Relaxed structures: LaFeGe3

In LaFeGe3, every Fe atom was replaced by Ru or Ir. Each began in the structure of LaFeGe3, and the atoms and the lattice relaxed within its symmetry.

LaFeGe3 (I4mm), relaxed in r2SCAN (VASP):
{"group": "I4mm", "cell": {"a": 4.337, "c": 9.957}, "sites": [["Fe", "2a", 0, 0, 0.7686], ["Ge", "2a", 0, 0, 0.9954], ["Ge", "4b", 0, 0.5, 0.1783], ["La", "2a", 0, 0, 0.4356]]}

LaFeGe3 (I4mm), relaxed in r2SCAN+rVV10 (VASP):
{"group": "I4mm", "cell": {"a": 4.328, "c": 9.947}, "sites": [["Fe", "2a", 0, 0, 0.7684], ["Ge", "2a", 0, 0, 0.9946], ["Ge", "4b", 0, 0.5, 0.1788], ["La", "2a", 0, 0, 0.4357]]}

LaRuGe3 (I4mm), relaxed in optB88-vdW (SIESTA):
{"group": "I4mm", "cell": {"a": 4.493, "c": 10.223}, "sites": [["Ge", "2a", 0, 0, 0.0074], ["Ge", "4b", 0, 0.5, 0.172], ["La", "2a", 0, 0, 0.4318], ["Ru", "2a", 0, 0, 0.773]]}

LaIrGe3 (I4mm), relaxed in r2SCAN (VASP):
{"group": "I4mm", "cell": {"a": 4.449, "c": 10.091}, "sites": [["Ge", "2a", 0, 0, 0.0117], ["Ge", "4b", 0, 0.5, 0.1693], ["Ir", "2a", 0, 0, 0.7731], ["La", "2a", 0, 0, 0.4329]]}

LaIrGe3 (I4mm), relaxed in r2SCAN+rVV10 (VASP):
{"group": "I4mm", "cell": {"a": 4.441, "c": 10.08}, "sites": [["Ge", "2a", 0, 0, 0.0113], ["Ge", "4b", 0, 0.5, 0.1695], ["Ir", "2a", 0, 0, 0.7732], ["La", "2a", 0, 0, 0.4328]]}

LaIrGe3 (I4mm), relaxed in optB88-vdW (SIESTA):
{"group": "I4mm", "cell": {"a": 4.515, "c": 10.152}, "sites": [["Ge", "2a", 0, 0, 0.0132], ["Ge", "4b", 0, 0.5, 0.1691], ["Ir", "2a", 0, 0, 0.7736], ["La", "2a", 0, 0, 0.4311]]}

LaRuGe3 (I4mm), held on the lattice of LaFeGe3, relaxed in r2SCAN (VASP):
{"group": "I4mm", "cell": {"a": 4.337, "c": 9.957}, "sites": [["Ge", "2a", 0, 0, 0.01], ["Ge", "4b", 0, 0.5, 0.1706], ["La", "2a", 0, 0, 0.4306], ["Ru", "2a", 0, 0, 0.7745]]}

LaRuGe3 (I4mm), held on the lattice of LaFeGe3, relaxed in PBEsol (VASP):
{"group": "I4mm", "cell": {"a": 4.302, "c": 9.877}, "sites": [["Ge", "2a", 0, 0, 0.0109], ["Ge", "4b", 0, 0.5, 0.1702], ["La", "2a", 0, 0, 0.4299], ["Ru", "2a", 0, 0, 0.775]]}

LaRuGe3 (I4mm), held on the lattice of LaFeGe3, relaxed in optB88-vdW (SIESTA):
{"group": "I4mm", "cell": {"a": 4.394, "c": 10.051}, "sites": [["Ge", "2a", 0, 0, 0.0103], ["Ge", "4b", 0, 0.5, 0.1705], ["La", "2a", 0, 0, 0.4301], ["Ru", "2a", 0, 0, 0.7747]]}
